Relaxed structures from a DFT study of As on O's site in LiTaO3 (R3c)

They can include metastable forms and reference structures, such as a clean host or a free molecule. Learned potentials proposed many of the starting structures, and made any amorphous part.

A periodic cell (AsLi38O113Ta38, atomic moments summing to 0.6 μB), relaxed in r2SCAN:
190
Lattice="7.706 10.3812 4.6005 12.8434 -1.483 -4.6005 -5.1374 11.8642 -4.6005" pbc="T T T"
O 8.471 8.876 -7.669
O 6.19 10.408 -7.691
O 8.657 11.589 -7.555
Li 7.816 13.317 -7.074
Li 5.12 8.887 -6.881
Li 10.366 8.859 -6.888
Ta 7.83 10.136 -6.297
Ta 10.277 5.928 -6.178
Ta 2.524 10.345 -6.232
Ta 10.277 14.837 -6.17
O 6.744 8.944 -5.258
As 6.52 11.91 -5.259
O 12.209 3.019 -5.216
O 9.28 4.61 -5.216
O 6.802 5.713 -5.23
O 11.926 5.732 -5.218
O 4.502 7.424 -5.199
O 9.632 7.468 -5.229
O 1.534 9.047 -5.236
O 11.856 9.049 -5.216
O 4.144 10.021 -5.244
O -0.922 10.194 -5.215
O 9.4 10.157 -5.242
O 2.008 11.898 -5.194
O 12.189 11.91 -5.21
O 4.036 13.623 -5.226
O 9.28 13.561 -5.166
O 11.931 14.622 -5.228
O 9.635 16.389 -5.232
O 11.845 17.963 -5.229
O 6.783 14.769 -5.121
Li 2.583 7.439 -4.551
Li 12.861 7.415 -4.562
Li 4.355 11.762 -4.621
Li 0.02 11.859 -4.567
Li 10.234 11.87 -4.575
Li 12.814 16.309 -4.564
Li 10.281 2.954 -4.545
Li 7.729 7.36 -4.534
Li 7.731 16.395 -4.533
Ta 10.318 -0.051 -3.871
Ta 7.725 4.437 -3.865
Ta 12.847 4.463 -3.879
Ta 0.007 8.915 -3.869
Ta 5.157 8.881 -3.879
Ta 10.288 8.889 -3.863
Ta -2.547 13.331 -3.89
Ta 12.85 13.34 -3.872
Ta 2.502 13.436 -3.868
Ta 15.398 17.717 -3.945
Ta 10.27 17.793 -3.883
Ta 7.767 13.471 -3.748
O 10.927 19.342 -2.96
O 8.671 -0.223 -2.896
O 5.8 1.532 -2.909
O 10.961 1.52 -2.912
O 3.567 3.124 -2.928
O 8.737 3.137 -2.926
O 13.86 3.135 -2.928
O 6.06 4.244 -2.921
O 11.204 4.245 -2.919
O 3.228 5.982 -2.908
O 8.359 5.989 -2.925
O 13.495 5.991 -2.925
O 1.014 7.591 -2.916
O 6.149 7.561 -2.914
O 11.283 7.566 -2.922
O -1.638 8.689 -2.915
O 3.513 8.686 -2.915
O 8.631 8.702 -2.925
O 13.771 8.701 -2.933
O 5.765 10.426 -2.909
O 10.917 10.435 -2.918
O 16.064 10.44 -2.917
O 0.664 10.454 -2.925
O -1.547 12.011 -2.926
O 13.856 12.029 -2.916
O 3.58 12.102 -2.925
O 8.725 12.058 -2.902
O 0.884 13.181 -2.911
O 11.206 13.155 -2.909
O 16.34 13.156 -2.896
O -1.942 14.872 -2.908
O 3.239 14.913 -2.913
O 13.499 14.878 -2.931
O 8.452 15.053 -2.899
O 16.419 16.448 -2.94
O 1.006 16.47 -2.931
O 6.151 16.517 -2.891
O 11.292 16.489 -2.925
O 3.49 17.599 -2.925
O 13.781 17.588 -2.929
O 8.632 17.666 -2.909
O 6.175 13.287 -2.689
Li 7.756 1.497 -2.257
Li 0.009 5.945 -2.261
Li 5.148 5.934 -2.259
Li 10.279 5.931 -2.256
Li 15.418 5.94 -2.27
Li 2.591 10.406 -2.263
Li 7.709 10.402 -2.284
Li 12.857 10.386 -2.272
Li 7.681 19.298 -2.258
Li 15.411 14.822 -2.245
Li -0.029 14.856 -2.244
Li 5.151 14.892 -2.216
Li 10.324 14.867 -2.235
Ta 0.017 2.978 -1.583
Ta 5.109 2.982 -1.597
Ta 2.578 7.425 -1.573
Ta 7.713 7.42 -1.573
Ta 12.861 7.434 -1.578
Ta 17.983 7.413 -1.59
Ta -0.001 11.866 -1.563
Ta 5.155 11.913 -1.588
Ta 10.288 11.879 -1.568
Ta 15.438 11.863 -1.559
Ta 2.573 16.301 -1.589
Ta 12.866 16.308 -1.575
Ta 5.138 20.75 -1.584
Ta 10.325 2.986 -1.542
Ta 7.718 16.367 -1.547
O 17.337 8.958 -0.65
O 4.142 19.393 -0.677
O 1.661 20.525 -0.666
O 1.932 0.051 -0.648
O 4.144 1.634 -0.633
O 1.655 2.764 -0.612
O 6.743 2.798 -0.591
O 4.478 4.508 -0.629
O 9.634 4.537 -0.635
O 1.571 6.103 -0.619
O 6.708 6.096 -0.623
O 11.849 6.119 -0.617
O 4.225 7.217 -0.619
O 9.36 7.23 -0.62
O 14.504 7.223 -0.634
O 1.935 8.96 -0.626
O 7.07 8.952 -0.621
O 12.206 8.971 -0.638
O 14.42 10.542 -0.614
O 4.133 10.579 -0.626
O 9.288 10.556 -0.618
O 19.559 10.557 -0.634
O 6.786 11.649 -0.609
O 17.073 11.645 -0.606
O 1.652 11.678 -0.623
O 11.941 11.682 -0.616
O 4.482 13.41 -0.583
O 9.629 13.415 -0.624
O 14.778 13.394 -0.608
O 1.571 14.987 -0.626
O 6.719 15.045 -0.588
O 11.842 14.987 -0.63
O 4.211 16.119 -0.613
O 9.366 16.154 -0.581
O 1.885 17.834 -0.648
O 7.047 17.893 -0.609
Li 2.564 4.456 0.049
Li 7.719 4.488 0.017
Li 5.14 8.919 0.019
Li 10.286 8.908 0.036
Li 15.427 8.902 0.005
Li 7.702 13.359 0.034
Li 12.86 13.368 0.03
Li 5.152 17.797 0.041
Li 2.571 13.355 0.062
Ta 5.138 5.935 0.721
Ta 10.278 5.945 0.72
Ta 2.587 10.396 0.713
Ta 7.709 10.39 0.721
Ta 12.84 10.406 0.714
Ta 5.138 14.836 0.737
Ta 10.277 14.854 0.719
O 3.498 5.733 1.682
O 5.786 7.468 1.662
O 10.933 7.488 1.658
O 3.579 9.062 1.663
O 8.718 9.067 1.671
O 13.833 9.054 1.669
O 6.066 10.182 1.677
O 11.204 10.181 1.669
O 8.36 11.924 1.675
O 6.151 13.516 1.679
O 8.635 14.639 1.68
O 5.792 16.371 1.69
Li 7.709 7.429 2.294
Li 5.147 11.869 2.34
Li 10.271 11.854 2.332
Li 7.707 10.362 4.561

A periodic cell (AsLi38O113Ta38, charge +2, atomic moments summing to 0.6 μB), relaxed in r2SCAN:
190
Lattice="7.706 10.3812 4.6005 12.8434 -1.483 -4.6005 -5.1374 11.8642 -4.6005" pbc="T T T"
O 8.527 8.813 -7.701
O 6.169 10.321 -7.705
O 8.647 11.525 -7.608
Li 5.103 8.841 -6.87
Li 10.439 8.83 -6.906
Ta 7.866 10.026 -6.392
Ta 10.267 5.936 -6.182
Ta 2.557 10.373 -6.199
Ta 10.228 14.792 -6.151
As 6.634 12.12 -5.679
O 12.199 2.955 -5.159
O 9.268 4.614 -5.214
O 6.799 5.697 -5.195
O 11.904 5.704 -5.198
O 4.523 7.463 -5.221
O 9.612 7.473 -5.242
O 6.74 9.024 -5.245
O 1.567 9.061 -5.217
O 11.833 9.052 -5.22
O 4.203 10.129 -5.231
O -0.916 10.183 -5.199
O 9.342 10.187 -5.233
O 1.955 11.913 -5.205
O 12.187 11.895 -5.188
O 4.115 13.541 -5.187
O 11.9 14.586 -5.218
O 9.631 16.361 -5.213
O 11.843 17.939 -5.219
O 9.228 13.53 -5.136
O 6.736 14.83 -5.039
Li 10.254 3.022 -4.645
Li 2.593 7.43 -4.55
Li 12.845 7.416 -4.559
Li 0.011 11.845 -4.559
Li 10.211 11.877 -4.564
Li 12.777 16.257 -4.566
Li 7.712 7.363 -4.497
Li 7.725 16.437 -4.526
Li 4.675 11.75 -4.335
Ta 10.255 -0.224 -3.985
Ta 15.391 17.647 -3.984
Ta 7.741 4.418 -3.851
Ta 12.847 4.456 -3.88
Ta 0.031 8.919 -3.858
Ta 5.146 8.891 -3.877
Ta 10.272 8.892 -3.867
Ta -2.513 13.3 -3.891
Ta 12.841 13.329 -3.859
Ta 2.511 13.375 -3.875
Ta 10.271 17.782 -3.866
Ta 7.713 13.532 -3.734
Li 12.981 1.431 -3.384
O 5.758 10.491 -2.978
O 16.429 16.416 -2.953
O 8.682 -0.217 -2.895
O 5.793 1.53 -2.918
O 3.567 3.119 -2.918
O 8.788 3.084 -2.926
O 13.865 3.115 -2.945
O 11.203 4.144 -2.907
O 6.079 4.23 -2.906
O 3.232 5.975 -2.901
O 8.366 5.962 -2.9
O 13.471 5.968 -2.907
O 1.023 7.582 -2.912
O 6.158 7.583 -2.923
O 11.273 7.572 -2.926
O -1.619 8.668 -2.903
O 3.516 8.686 -2.908
O 8.624 8.683 -2.923
O 13.765 8.681 -2.916
O 0.671 10.444 -2.903
O 10.886 10.438 -2.925
O 16.07 10.413 -2.889
O -1.536 11.985 -2.921
O 13.866 12.033 -2.89
O 3.536 12.064 -2.879
O 8.65 12.062 -2.931
O 11.191 13.143 -2.902
O 16.356 13.132 -2.874
O 0.891 13.167 -2.9
O -1.96 14.835 -2.883
O 3.23 14.885 -2.915
O 13.49 14.873 -2.915
O 8.455 15.009 -2.857
O 1.007 16.447 -2.936
O 6.148 16.518 -2.874
O 11.299 16.485 -2.91
O 3.491 17.589 -2.906
O 8.629 17.635 -2.897
O 13.808 17.576 -2.912
O 10.918 19.334 -2.936
O 6.086 13.226 -2.789
O 11.193 1.197 -2.535
Li 7.765 1.471 -2.271
Li 5.159 5.94 -2.267
Li 10.288 5.948 -2.254
Li 0.017 5.96 -2.27
Li 7.693 10.393 -2.284
Li 12.842 10.387 -2.268
Li 7.718 19.305 -2.253
Li 15.395 5.905 -2.246
Li 2.583 10.387 -2.229
Li -0.045 14.844 -2.222
Li 15.414 14.795 -2.228
Li 5.143 14.878 -2.224
Li 10.338 14.858 -2.221
Ta 0.015 2.973 -1.638
Ta 5.137 2.957 -1.606
Ta 18.009 7.306 -1.643
Ta 2.574 7.412 -1.567
Ta 7.711 7.407 -1.559
Ta 12.841 7.42 -1.571
Ta 10.26 11.879 -1.579
Ta 2.575 16.249 -1.602
Ta 12.879 16.306 -1.568
Ta 5.15 20.737 -1.573
Ta 10.278 3.049 -1.475
Ta 15.448 11.843 -1.541
Ta 0.012 11.866 -1.545
Ta 5.133 11.889 -1.541
Ta 7.713 16.374 -1.517
O 1.945 0.04 -0.665
O 17.3 8.896 -0.659
O 1.869 17.795 -0.651
O 4.142 19.367 -0.692
O 1.665 20.501 -0.667
O 4.136 1.627 -0.636
O 6.769 2.773 -0.605
O 4.474 4.48 -0.62
O 9.575 4.535 -0.596
O 1.55 6.089 -0.622
O 6.692 6.087 -0.628
O 11.807 6.101 -0.631
O 4.215 7.195 -0.608
O 9.348 7.228 -0.594
O 14.481 7.191 -0.62
O 1.931 8.946 -0.614
O 7.05 8.945 -0.617
O 12.201 8.956 -0.628
O 4.133 10.541 -0.612
O 14.417 10.53 -0.609
O 9.255 10.552 -0.629
O 19.557 10.581 -0.566
O 1.652 11.659 -0.59
O 6.773 11.652 -0.598
O 11.904 11.659 -0.618
O 4.477 13.396 -0.575
O 9.62 13.413 -0.617
O 14.795 13.375 -0.589
O 1.562 14.972 -0.611
O 6.713 15.022 -0.597
O 11.84 14.996 -0.616
O 4.209 16.095 -0.607
O 9.36 16.152 -0.563
O 7.05 17.89 -0.592
O 1.591 2.755 -0.545
O 17.093 11.645 -0.54
Li 7.674 4.483 0.048
Li 5.129 8.885 -0.002
Li 10.279 8.92 0.032
Li 15.348 8.851 0.015
Li 12.857 13.347 0.011
Li 7.7 13.35 0.007
Li 5.162 17.791 0.04
Li 2.548 4.444 0.053
Li 2.565 13.341 0.085
Ta 5.101 5.874 0.707
Ta 2.576 10.369 0.738
Ta 7.708 10.359 0.719
Ta 12.834 10.388 0.716
Ta 5.136 14.842 0.74
Ta 10.292 14.845 0.725
Ta 10.281 5.965 0.761
O 3.49 5.7 1.698
O 5.793 7.433 1.659
O 10.965 7.483 1.671
O 3.576 9.028 1.67
O 8.724 9.049 1.666
O 13.857 9.068 1.676
O 6.066 10.166 1.699
O 11.202 10.16 1.672
O 8.357 11.898 1.694
O 6.145 13.494 1.675
O 8.633 14.636 1.699
O 5.801 16.353 1.705
Li 7.735 7.405 2.267
Li 5.151 11.847 2.253
Li 10.284 11.82 2.316
Li 7.732 10.349 4.491

A periodic cell (AsLi16O47Ta16, charge +3), relaxed in HSE06:
80
Lattice="5.1374 -8.8982 0 -5.1374 -8.8982 0 -5.1374 -2.9661 -9.201" pbc="T T T"
Li -2.621 -16.373 -9.19
Li -7.653 -16.321 -9.186
Li -5.134 -11.872 -8.795
Ta -5.111 -14.807 -8.501
Ta -7.67 -10.407 -8.523
Ta -2.623 -10.363 -8.515
Ta -5.17 -6.007 -8.506
Li -5.143 -17.785 -7.791
O -4.174 -19.488 -7.56
O -4.132 -16.118 -7.557
O -6.778 -15.052 -7.597
O -1.975 -8.868 -7.584
O -7.055 -8.838 -7.614
O -1.628 -15.011 -7.485
O -4.532 -13.285 -7.519
O -6.678 -11.683 -7.519
O -1.535 -11.639 -7.537
O -4.215 -10.632 -7.521
O -4.156 -7.267 -7.504
O -4.437 -4.448 -7.489
Li -7.601 -13.389 -6.907
Li -2.591 -13.304 -6.89
Li -5.154 -8.939 -6.891
Ta 0.101 -11.982 -6.36
Ta -2.557 -16.293 -6.232
Ta -2.617 -7.424 -6.228
Ta -5.156 -11.867 -6.125
O -0.88 -7.701 -5.406
O -3.54 -17.693 -5.323
O -3.175 -14.786 -5.236
O -6.148 -13.197 -5.216
O -1.007 -13.035 -5.225
O -3.513 -12.059 -5.198
O -5.781 -10.334 -5.206
O -3.569 -8.726 -5.219
O -6.094 -7.649 -5.227
O -3.165 -5.893 -5.238
O -3.525 -3.139 -5.205
As -0.082 -9.22 -4.886
Li 0.002 -14.813 -4.616
Li 0.027 -6.081 -4.59
Li 2.551 -10.381 -4.496
Li -2.778 -10.378 -4.417
Ta -2.557 -13.321 -3.915
Ta -5.182 -8.881 -3.9
Ta -2.561 -4.459 -3.9
O -1.547 -14.627 -2.958
O -1.637 -18.034 -2.901
O 0.943 -13.583 -2.945
O -4.202 -13.54 -2.9
O -1.967 -11.79 -2.931
O -4.166 -10.218 -2.9
O -4.529 -7.368 -2.94
O -1.557 -5.752 -2.917
O -1.894 -2.939 -2.895
O 1.053 -10.413 -2.816
O -1.823 -9.06 -2.82
O 0.736 -7.289 -2.849
Li -2.476 -16.289 -2.367
Li -5.126 -11.861 -2.415
Li -2.646 -7.336 -2.363
Li -0.045 -11.985 -2.333
Ta -0.01 -8.928 -2.293
Ta -0.006 -14.83 -1.643
Ta 2.652 -10.477 -1.556
Ta -2.693 -10.414 -1.557
Ta 0.028 -5.836 -1.612
O -0.829 -10.414 -0.798
O 1.718 -8.868 -0.79
O -0.916 -7.428 -0.792
O -1.058 -16.11 -0.653
O -0.586 -13.281 -0.646
O -3.584 -11.767 -0.588
O -3.522 -6.197 -0.633
O 1.586 -6.1 -0.562
O -0.704 -4.39 -0.591
O 1.644 -11.705 -0.535
O -3.245 -8.918 -0.538
O -0.877 -1.654 -0.55
Li -0.025 -17.726 -0.105

A periodic cell (AsLi16O47Ta16, charge +2, net moment 1 μB), relaxed in HSE06:
80
Lattice="5.1374 -8.8982 0 -5.1374 -8.8982 0 -5.1374 -2.9661 -9.201" pbc="T T T"
Li -2.603 -16.291 -9.179
Ta -2.59 -10.571 -8.563
Ta -5.124 -14.803 -8.503
Ta -7.669 -10.378 -8.5
Ta -5.143 -6.055 -8.528
Li -4.992 -17.81 -7.915
O -1.535 -11.875 -7.709
O -4.317 -4.49 -7.694
O -4.173 -19.579 -7.582
O -4.082 -16.122 -7.569
O -6.752 -15.159 -7.512
O -1.58 -15.046 -7.5
O -4.531 -13.301 -7.516
O -6.664 -11.697 -7.545
O -4.152 -10.592 -7.478
O -7.083 -8.868 -7.478
O -4.06 -7.287 -7.546
O -1.657 -9.166 -7.118
Li -7.529 -13.409 -6.991
Li -2.598 -13.392 -6.888
Li -5.091 -8.896 -6.858
Ta 0.161 -12.182 -6.382
Ta -2.619 -16.329 -6.178
Ta -5.167 -11.834 -6.189
Ta -2.567 -7.328 -6.082
As -1.089 -10.105 -5.677
O -0.969 -13.179 -5.258
O -3.624 -17.56 -5.161
O -3.182 -14.746 -5.236
O -6.185 -13.155 -5.235
O -3.536 -12.101 -5.225
O -5.758 -10.317 -5.2
O -3.609 -8.668 -5.19
O -6.104 -7.605 -5.193
O -3.274 -5.825 -5.215
O -3.525 -3.141 -5.218
O -0.997 -7.404 -5.031
Li -5.099 -14.694 -4.594
Li 2.476 -10.344 -4.631
Li -0.053 -14.827 -4.55
Li -3.08 -10.467 -4.387
Ta -2.58 -13.319 -3.905
Ta -5.205 -8.823 -3.883
Ta -2.548 -4.443 -3.862
Ta 0.009 -8.701 -3.744
O -1.948 -11.722 -3.02
O 0.955 -10.156 -2.961
O -1.94 -2.871 -2.953
O -1.67 -17.953 -2.882
O -1.55 -14.602 -2.923
O -4.178 -13.509 -2.893
O 0.941 -13.512 -2.895
O -4.17 -10.135 -2.894
O -4.515 -7.324 -2.909
O 0.765 -7.22 -2.865
O -1.553 -5.695 -2.871
O -1.582 -9.011 -2.794
Li -0.025 -11.798 -2.352
Li -2.491 -16.246 -2.302
Li -5.119 -11.813 -2.301
Li -2.577 -7.388 -2.268
Ta 0.007 -14.781 -1.623
Ta -2.59 -10.368 -1.589
Ta 2.588 -10.422 -1.632
Ta 0.069 -5.903 -1.534
O -3.589 -11.717 -0.696
O -1.016 -16.067 -0.579
O -0.64 -13.327 -0.568
O 1.537 -11.671 -0.648
O -0.968 -10.625 -0.595
O 1.876 -8.853 -0.643
O -3.177 -8.827 -0.644
O -0.971 -7.208 -0.614
O -0.671 -4.388 -0.627
O -0.96 -1.727 -0.645
O -3.548 -6.12 -0.545
O 1.661 -6.093 -0.5
Li -5.122 -8.907 -0.125
Li -2.564 -13.255 -0.046
Li -0.066 -8.931 -0.01

A periodic cell (AsLi16O47Ta16, charge +1), relaxed in HSE06:
80
Lattice="5.1374 -8.8982 0 -5.1374 -8.8982 0 -5.1374 -2.9661 -9.201" pbc="T T T"
Li -2.575 -16.3 -9.172
Li -5.17 -11.896 -9.189
Ta -5.125 -14.837 -8.498
Ta -2.547 -10.543 -8.502
Ta -7.679 -10.371 -8.493
Ta -5.115 -6.037 -8.533
O -1.502 -11.895 -7.738
O -4.365 -4.468 -7.662
O -4.064 -16.128 -7.559
O -4.048 -7.287 -7.561
O -4.153 -19.561 -7.538
O -6.754 -15.168 -7.529
O -1.576 -15.049 -7.509
O -4.532 -13.321 -7.53
O -6.679 -11.713 -7.546
O -4.148 -10.634 -7.472
O -7.047 -8.871 -7.484
O -1.707 -9.163 -7.115
Li -4.872 -17.81 -7.028
Li -7.574 -13.422 -6.943
Li -2.587 -13.382 -6.882
Li -5.072 -8.915 -6.86
Ta 0.15 -12.12 -6.322
Ta -2.56 -16.301 -6.18
Ta -5.189 -11.875 -6.196
Ta -2.555 -7.372 -6.095
As -1.313 -10.229 -5.532
O -3.602 -17.576 -5.228
O -3.167 -14.778 -5.214
O -6.202 -13.195 -5.246
O -0.958 -13.199 -5.229
O -3.602 -12.225 -5.207
O -5.725 -10.345 -5.185
O -3.673 -8.626 -5.195
O -6.088 -7.593 -5.175
O -3.245 -5.85 -5.217
O -3.498 -3.16 -5.197
O -0.962 -7.44 -5.08
Li -5.095 -14.732 -4.562
Li 2.504 -10.361 -4.619
Li -0.003 -14.819 -4.507
Li -3.263 -10.555 -4.445
Ta -2.556 -13.347 -3.874
Ta -5.201 -8.816 -3.853
Ta -2.545 -4.461 -3.85
Ta 0.017 -8.781 -3.804
O -1.949 -11.75 -2.994
O 0.977 -10.196 -2.974
O -1.688 -17.965 -2.897
O -1.534 -14.637 -2.905
O -4.158 -13.529 -2.864
O 0.947 -13.55 -2.898
O -4.16 -10.135 -2.887
O -4.502 -7.34 -2.884
O 0.738 -7.247 -2.903
O -1.534 -5.718 -2.869
O -1.929 -2.895 -2.941
O -1.542 -9.01 -2.755
Li -2.512 -16.262 -2.253
Li -5.114 -11.829 -2.272
Li -0.008 -11.84 -2.323
Li -2.553 -7.377 -2.245
Ta 0.016 -14.805 -1.56
Ta 2.581 -10.417 -1.613
Ta -2.558 -10.347 -1.591
Ta 0.08 -5.942 -1.541
O -3.577 -11.697 -0.68
O -0.949 -1.745 -0.657
O -1.01 -16.104 -0.597
O -0.645 -13.3 -0.616
O 1.544 -11.691 -0.65
O -0.953 -10.625 -0.594
O 1.909 -8.862 -0.628
O -3.186 -8.832 -0.627
O -0.959 -7.231 -0.6
O -3.486 -6.128 -0.586
O -0.636 -4.407 -0.623
O 1.679 -6.128 -0.509
Li -5.132 -8.928 -0.064
Li -2.563 -13.26 -0.04

A periodic cell (AsLi16O47Ta16, net moment 1 μB), relaxed in HSE06:
80
Lattice="5.1374 -8.8982 0 -5.1374 -8.8982 0 -5.1374 -2.9661 -9.201" pbc="T T T"
Li -2.572 -16.306 -9.17
Li -2.563 -7.409 -9.141
Ta -5.143 -14.832 -8.497
Ta -7.7 -10.379 -8.494
Ta -2.529 -10.438 -8.452
Ta -5.132 -6.02 -8.529
O -1.509 -11.828 -7.69
O -4.392 -4.456 -7.661
O -4.171 -19.549 -7.531
O -4.114 -16.152 -7.534
O -6.76 -15.077 -7.517
O -1.611 -15.058 -7.524
O -4.508 -13.316 -7.539
O -6.692 -11.716 -7.536
O -4.16 -10.623 -7.479
O -7.062 -8.875 -7.489
O -1.89 -8.878 -7.499
O -4.096 -7.254 -7.55
Li -5.044 -17.831 -7.081
Li -7.629 -13.417 -6.9
Li -2.575 -13.363 -6.884
Li -5.087 -8.898 -6.861
Ta 0.127 -12.107 -6.285
Ta -2.597 -16.319 -6.184
Ta -5.184 -11.899 -6.218
Ta -2.521 -7.417 -6.131
O -0.959 -13.281 -5.256
As -1.215 -10.337 -5.271
O -3.572 -17.601 -5.179
O -3.192 -14.8 -5.211
O -6.173 -13.198 -5.232
O -3.574 -12.227 -5.238
O -5.685 -10.361 -5.185
O -3.68 -8.616 -5.224
O -6.1 -7.608 -5.188
O -3.215 -5.862 -5.24
O -3.468 -3.183 -5.224
O -0.941 -7.489 -5.113
Li -5.104 -14.765 -4.553
Li -3.364 -10.482 -4.619
Li 2.528 -10.395 -4.577
Li -5.112 -5.949 -4.561
Ta -2.558 -13.353 -3.881
Ta -5.205 -8.807 -3.862
Ta -2.55 -4.466 -3.861
Ta 0.06 -8.803 -3.755
O -1.668 -17.973 -2.899
O -1.549 -14.653 -2.905
O -4.175 -13.511 -2.891
O 0.939 -13.547 -2.911
O -1.934 -11.811 -2.934
O 1.016 -10.194 -2.904
O -4.117 -10.131 -2.929
O -4.487 -7.335 -2.905
O 0.737 -7.211 -2.913
O -1.551 -5.739 -2.884
O -1.942 -2.901 -2.939
O -1.502 -8.988 -2.689
Li -5.124 -11.819 -2.28
Li 0.005 -11.839 -2.331
Li -2.551 -7.383 -2.242
Li 2.603 -7.374 -2.199
Ta 0.002 -14.811 -1.574
Ta -2.559 -10.363 -1.601
Ta 2.58 -10.391 -1.563
Ta 0.056 -5.925 -1.556
O -3.571 -11.697 -0.67
O -0.918 -1.713 -0.656
O -0.997 -16.125 -0.628
O -0.632 -13.304 -0.61
O 1.572 -11.697 -0.616
O -0.937 -10.626 -0.602
O -3.192 -8.848 -0.615
O 1.925 -8.843 -0.636
O -0.971 -7.212 -0.591
O -3.497 -6.137 -0.593
O 1.655 -6.14 -0.568
O -0.652 -4.383 -0.645
Li -0.004 -8.907 -0.029
Li 0.001 -0.025 -0.017

A periodic cell (AsLi16O47Ta16, charge -1), relaxed in HSE06:
80
Lattice="5.1374 -8.8982 0 -5.1374 -8.8982 0 -5.1374 -2.9661 -9.201" pbc="T T T"
Li -2.55 -16.294 -9.154
Li -5.126 -3.01 -9.194
Li -2.555 -7.45 -9.122
Ta -5.15 -14.835 -8.475
Ta -2.554 -10.452 -8.51
Ta -7.665 -10.384 -8.502
Ta -5.095 -6.018 -8.459
O -1.529 -11.827 -7.71
O -1.932 -8.767 -7.732
O -4.147 -19.575 -7.582
O -4.449 -4.442 -7.585
O -4.113 -16.171 -7.529
O -6.726 -15.095 -7.47
O -1.617 -15.075 -7.511
O -4.492 -13.311 -7.529
O -6.677 -11.721 -7.537
O -4.156 -10.599 -7.482
O -7.058 -8.879 -7.481
O -4.088 -7.247 -7.487
Li -5.013 -17.895 -7.219
Li -2.561 -13.372 -6.896
Li -2.56 -4.587 -6.856
Li -5.085 -8.875 -6.827
Ta 0.051 -11.986 -6.26
Ta -2.604 -16.323 -6.168
Ta -5.176 -11.885 -6.212
Ta -2.369 -7.613 -6.113
As -1.175 -10.123 -5.404
O -3.54 -17.612 -5.151
O -3.2 -14.793 -5.213
O -0.996 -13.265 -5.246
O -6.167 -13.161 -5.214
O -3.561 -12.196 -5.228
O -5.701 -10.347 -5.189
O -3.711 -8.622 -5.19
O -6.107 -7.603 -5.172
O -3.144 -5.924 -5.218
O -3.512 -3.185 -5.217
O -0.862 -7.327 -5.037
Li -5.072 -5.963 -4.678
Li -5.064 -14.685 -4.521
Li -3.253 -10.502 -4.54
Li 2.536 -10.425 -4.543
Ta -2.532 -13.356 -3.887
Ta -5.206 -8.814 -3.851
Ta -2.59 -4.53 -3.918
Ta 0.059 -8.814 -3.753
O -1.671 -17.987 -2.893
O -1.564 -14.658 -2.888
O 0.911 -13.559 -2.931
O -4.192 -13.518 -2.915
O -1.953 -11.826 -2.899
O -4.124 -10.15 -2.908
O 1.005 -10.198 -2.889
O -4.484 -7.345 -2.895
O 0.729 -7.231 -2.89
O -1.571 -5.721 -2.852
O -1.973 -2.912 -2.945
O -1.522 -9.001 -2.687
Li -0.002 -11.847 -2.357
Li -0.009 -2.94 -2.257
Li -2.551 -7.389 -2.243
Li 2.584 -7.391 -2.215
Ta 0.011 -14.813 -1.581
Ta -2.559 -10.37 -1.58
Ta 2.604 -10.442 -1.576
Ta 0.042 -5.91 -1.577
O 1.93 -8.845 -0.651
O -0.908 -1.725 -0.654
O -0.984 -16.137 -0.641
O -0.61 -13.293 -0.62
O -3.557 -11.692 -0.616
O 1.584 -11.7 -0.592
O -0.932 -10.625 -0.579
O -3.192 -8.849 -0.618
O -0.968 -7.223 -0.602
O 1.648 -6.158 -0.614
O -3.489 -6.133 -0.594
O -0.622 -4.383 -0.612
Li 0.01 -8.923 -0.053

A periodic cell (AsLi16O47Ta16, charge +3), relaxed in DD-RSH-CAM:
80
Lattice="5.1374 -8.8982 0 -5.1374 -8.8982 0 -5.1374 -2.9661 -9.201" pbc="T T T"
Li -2.622 -16.381 -9.2
Li -7.647 -16.317 -9.192
Li -5.13 -11.872 -8.792
Ta -5.105 -14.814 -8.499
Ta -7.676 -10.41 -8.522
Ta -2.618 -10.358 -8.513
Ta -5.168 -6.006 -8.514
Li -5.142 -17.791 -7.781
O -4.168 -19.503 -7.562
O -4.127 -16.112 -7.561
O -6.768 -15.061 -7.599
O -1.981 -8.867 -7.584
O -7.071 -8.845 -7.617
O -1.616 -15.028 -7.48
O -4.546 -13.286 -7.522
O -6.669 -11.67 -7.523
O -1.529 -11.628 -7.545
O -4.204 -10.646 -7.523
O -4.147 -7.251 -7.498
O -4.453 -4.453 -7.481
Li -7.594 -13.394 -6.919
Li -2.594 -13.305 -6.897
Li -5.156 -8.943 -6.902
Ta 0.097 -11.993 -6.363
Ta -2.55 -16.286 -6.237
Ta -2.622 -7.422 -6.235
Ta -5.155 -11.868 -6.135
O -0.88 -7.702 -5.409
O -3.549 -17.675 -5.331
O -3.16 -14.79 -5.233
O -6.165 -13.169 -5.218
O -1.022 -13.02 -5.227
O -3.531 -12.081 -5.193
O -5.755 -10.333 -5.208
O -3.568 -8.708 -5.213
O -6.101 -7.669 -5.225
O -3.141 -5.895 -5.236
O -3.542 -3.152 -5.2
As -0.073 -9.19 -4.88
Li 0.032 -6.079 -4.592
Li -5.132 -5.92 -4.613
Li 2.556 -10.381 -4.52
Li -2.804 -10.386 -4.419
Ta -2.556 -13.32 -3.915
Ta -5.185 -8.881 -3.9
Ta -2.56 -4.46 -3.9
O -1.538 -14.612 -2.954
O -1.631 -18.048 -2.903
O -4.192 -13.552 -2.897
O 0.952 -13.597 -2.942
O -1.988 -11.789 -2.931
O -4.16 -10.207 -2.902
O -4.546 -7.369 -2.935
O -1.546 -5.733 -2.915
O -1.908 -2.938 -2.896
O 1.047 -10.411 -2.786
O -1.824 -9.057 -2.793
O 0.736 -7.287 -2.821
Li -2.47 -16.291 -2.374
Li -5.126 -11.863 -2.443
Li -2.648 -7.33 -2.374
Li -0.05 -11.991 -2.347
Ta -0.013 -8.928 -2.287
Ta -0.006 -14.829 -1.643
Ta 2.647 -10.484 -1.553
Ta -2.698 -10.405 -1.556
Ta 0.038 -5.84 -1.607
O -0.837 -10.414 -0.805
O 1.726 -8.872 -0.795
O -0.915 -7.42 -0.797
O -1.063 -16.097 -0.651
O -0.569 -13.279 -0.646
O -3.587 -11.752 -0.577
O -3.528 -6.211 -0.634
O 1.583 -6.101 -0.55
O -0.687 -4.393 -0.58
O 1.647 -11.699 -0.524
O -3.246 -8.923 -0.53
O -0.886 -1.666 -0.545
Li -0.03 -17.725 -0.119
